Relaxed structures: La3Sb2S

One point defect at a time was put into La3Sb2S: S vacancy; S-on-Sb antisite; Sb interstitial. The perfect cell has 24 atoms. Its lattice was held, and the atoms relaxed.

La3Sb2S (P-3m1), relaxed in PBEsol (VASP):
{"group": "P-3m1", "cell": {"a": 4.419, "c": 10.771}, "sites": [["La", "1a", 0, 0, 0], ["La", "2d", "1/3", "2/3", 0.3534], ["S", "1b", 0, 0, 0.5], ["Sb", "2d", "1/3", "2/3", 0.822]]}

A neutral S vacancy in La3Sb2S (P-3m1), 24-atom cell, relaxed in r2SCAN (VASP):
{"group": "P-3m1", "cell": {"a": 8.981, "c": 10.933}, "sites": [["La", "1a", 0, 0, 0], ["La", "2d", "1/3", "2/3", 0.6485], ["La", "3e", 0, 0.5, 0], ["La", "6i", 0.1707, 0.3414, 0.3488], ["S", "3f", 0, 0.5, 0.5], ["Sb", "2d", "1/3", "2/3", 0.1768], ["Sb", "6i", 0.1661, 0.3323, 0.821]]}

A neutral S vacancy in La3Sb2S (P-3m1), 24-atom cell, relaxed in PBEsol (VASP):
{"group": "P-3m1", "cell": {"a": 8.838, "c": 10.771}, "sites": [["La", "1a", 0, 0, 0], ["La", "2d", "1/3", "2/3", 0.646], ["La", "3e", 0, 0.5, 0], ["La", "6i", 0.1709, 0.3419, 0.3511], ["S", "3f", 0, 0.5, 0.5], ["Sb", "2d", "1/3", "2/3", 0.1771], ["Sb", "6i", 0.1661, 0.3321, 0.8207]]}

A neutral S-on-Sb antisite in La3Sb2S (P-3m1), 24-atom cell, relaxed in r2SCAN (VASP):
{"group": "P3m1", "cell": {"a": 8.981, "c": 10.933}, "sites": [["La", "1a", 0, 0, 0.353], ["La", "1b", "1/3", "2/3", 0.0005], ["La", "1c", "2/3", "1/3", 0.6483], ["La", "3d", 0.1604, 0.3209, 0.6536], ["La", "3d", 0.3258, 0.1629, 0.9948], ["La", "3d", 0.5001, 0.0002, 0.3517], ["S", "1a", 0, 0, 0.822], ["S", "1b", "1/3", "2/3", 0.5043], ["S", "3d", 0.3332, 0.1666, 0.5014], ["Sb", "1c", "2/3", "1/3", 0.1716], ["Sb", "3d", 0.0003, 0.5002, 0.8221], ["Sb", "3d", 0.166, 0.3321, 0.1765]]}

A neutral S-on-Sb antisite in La3Sb2S (P-3m1), 24-atom cell, relaxed in PBEsol (VASP):
{"group": "P3m1", "cell": {"a": 8.838, "c": 10.771}, "sites": [["La", "1a", 0, 0, 0.3543], ["La", "1b", "1/3", "2/3", 0.0004], ["La", "1c", "2/3", "1/3", 0.6461], ["La", "3d", 0.1605, 0.321, 0.652], ["La", "3d", 0.324, 0.162, 0.994], ["La", "3d", 0.5003, 0.0005, 0.3541], ["S", "1a", 0, 0, 0.8215], ["S", "1b", "1/3", "2/3", 0.5054], ["S", "3d", 0.3329, 0.1664, 0.5012], ["Sb", "1c", "2/3", "1/3", 0.1708], ["Sb", "3d", 0.0002, 0.5001, 0.8222], ["Sb", "3d", 0.1663, 0.3326, 0.1769]]}

A neutral Sb interstitial in La3Sb2S (P-3m1), 24-atom cell, relaxed in r2SCAN (VASP):
{"group": "P3m1", "cell": {"a": 8.981, "c": 10.933}, "sites": [["La", "1a", 0, 0, 0.0163], ["La", "1b", "1/3", "2/3", 0.6617], ["La", "1c", "2/3", "1/3", 0.3576], ["La", "3d", 0.0048, 0.5024, 0.0073], ["La", "3d", 0.1664, 0.3329, 0.3506], ["La", "3d", 0.3446, 0.1723, 0.6682], ["S", "1a", 0, 0, 0.2688], ["S", "3d", 0.0016, 0.5008, 0.5107], ["Sb", "1a", 0, 0, 0.537], ["Sb", "1b", "1/3", "2/3", 0.1835], ["Sb", "1c", "2/3", "1/3", 0.8407], ["Sb", "3d", 0.1674, 0.3347, 0.8317], ["Sb", "3d", 0.364, 0.182, 0.1763]]}

A neutral Sb interstitial in La3Sb2S (P-3m1), 24-atom cell, relaxed in PBEsol (VASP):
{"group": "P3m1", "cell": {"a": 8.838, "c": 10.771}, "sites": [["La", "1a", 0, 0, 0.0138], ["La", "1b", "1/3", "2/3", 0.6591], ["La", "1c", "2/3", "1/3", 0.363], ["La", "3d", 0.0063, 0.5032, 0.0063], ["La", "3d", 0.1686, 0.3373, 0.3538], ["La", "3d", 0.3487, 0.1743, 0.6655], ["S", "1a", 0, 0, 0.2693], ["S", "3d", 0.002, 0.501, 0.5106], ["Sb", "1a", 0, 0, 0.5357], ["Sb", "1b", "1/3", "2/3", 0.1825], ["Sb", "1c", "2/3", "1/3", 0.8439], ["Sb", "3d", 0.1666, 0.3331, 0.8303], ["Sb", "3d", 0.3627, 0.1814, 0.1777]]}
